Crystal record: Ca3MgCdO5 (Imm2)

This crystal was derived from Mg4CdO5 (Immm; itself made from MgO by substitution) by replacing 75% of the Mg by Ca in an ordered pattern.

VASP relaxed the cell in PBEsol, with PBE PAW potentials (O, Mg, Ca_sv, Cd), a 520 eV cutoff, Gaussian smearing of 0.02 eV. A copy was also relaxed with the machine-learned potential MACE-MPA-0.

Computing times, on virtual CPUs of a shared server
Method | k-points | One run
PBEsol (VASP) | 8×8×8 | 3.4 min on 2 CPUs
MACE-MPA-0 | n/a | under 1 s on 1 CPU
One run is the wall time to compute the 10-atom cell from scratch, at fixed geometry with those k-points, plus any analysis of its bands, orbitals and charges, which differs between methods.

Property | Method and value
Band gap (eV) | PBEsol gives 2.32
Formation energy (eV/atom) | PBEsol gives −2.576, MACE-MPA-0 gives −2.610
Volume per atom (Å³) | PBEsol gives 12.68, MACE-MPA-0 gives 13.13
Harmonic-mean electron mass (m_e) | PBEsol gives 0.369

In PBEsol the gap is indirect; the valence edge is mainly O p.

At 0 K, MACE-MPA-0 finds it unstable, with imaginary vibration at the zone centre (down to 104i cm⁻¹). Its PBEsol energy of mixing from Mg4CdO5 and Ca4CdO5 in the Immm structure is +40 meV/atom.

The crystal is orthorhombic (Imm2). Its primitive cell in POSCAR format:
Ca3MgCdO5
1.0
-3.2833 0 0
0 4.6858 0
1.6417 -2.3429 -8.2411
O Ca Mg Cd
5 3 1 1
Direct
0.0013 0.5013 0.0026
0.388 0.888 0.7761
0.8004 0.3004 0.6009
0.2092 0.7092 0.4183
0.6003 0.1003 0.2005
0.2035 0.2035 0.407
0.6016 0.6016 0.2032
0.3987 0.3987 0.7975
0.7998 0.7998 0.5996
0.9971 0.9971 0.9943

Ca has 6 O at 2.29 to 2.42 Å; Mg has 6 O at 2.19 to 2.34 Å; Cd has 6 O at 2.34 to 2.43 Å.